Relaxed structures: BaSrTi2O6

A uniaxial stress strained BaSrTi2O6 along [100]. Positive strain is tensile. Indices refer to the conventional cell of the ordered crystal (I4mm). On the cubic axes of the simpler crystal in which Sr and Ba aren't told apart, [100] is of the type <110>. The atoms and the rest of the lattice relaxed, so that the only stress is the imposed one.

BaSrTi2O6 (I4mm), +1.5% uniaxial strain along [100], relaxed in PBEsol (VASP):
{"group": "Imm2", "cell": {"a": 5.544, "b": 5.64, "c": 7.881}, "sites": [["Ba", "2a", 0, 0, 0.2886], ["O", "2b", 0, 0.5, 0.2816], ["O", "2b", 0, 0.5, 0.7816], ["O", "8e", 0.2493, 0.2493, 0.0325], ["Sr", "2a", 0, 0, 0.792], ["Ti", "2b", 0, 0.5, 0.043], ["Ti", "2b", 0, 0.5, 0.543]]}

BaSrTi2O6 (I4mm), +3% uniaxial strain along [100], relaxed in PBEsol (VASP):
{"group": "Imm2", "cell": {"a": 5.531, "b": 5.724, "c": 7.839}, "sites": [["Ba", "2b", 0, 0.5, 0.7119], ["O", "2a", 0, 0, 0.2176], ["O", "2a", 0, 0, 0.7175], ["O", "8e", 0.2494, 0.2506, 0.9668], ["Sr", "2b", 0, 0.5, 0.2092], ["Ti", "2a", 0, 0, 0.4584], ["Ti", "2a", 0, 0, 0.9583]]}

BaSrTi2O6 (I4mm), +4.5% uniaxial strain along [100], relaxed in PBEsol (VASP) (doubtful):
{"group": "Imm2", "cell": {"a": 5.519, "b": 5.807, "c": 7.801}, "sites": [["Ba", "2a", 0, 0, 0.2875], ["O", "2b", 0, 0.5, 0.2835], ["O", "2b", 0, 0.5, 0.7835], ["O", "8e", 0.2496, 0.2496, 0.0341], ["Sr", "2a", 0, 0, 0.7894], ["Ti", "2b", 0, 0.5, 0.0401], ["Ti", "2b", 0, 0.5, 0.5399]]}

BaSrTi2O6 (I4mm), +4.5% uniaxial strain along [100], other dimensions held, relaxed in PBEsol (VASP):
{"group": "Imm2", "cell": {"a": 5.557, "b": 5.807, "c": 7.931}, "sites": [["Ba", "2b", 0, 0.5, 0.7101], ["O", "2a", 0, 0, 0.2207], ["O", "2a", 0, 0, 0.7206], ["O", "8e", 0.2489, 0.2511, 0.9685], ["Sr", "2b", 0, 0.5, 0.2048], ["Ti", "2a", 0, 0, 0.455], ["Ti", "2a", 0, 0, 0.9548]]}
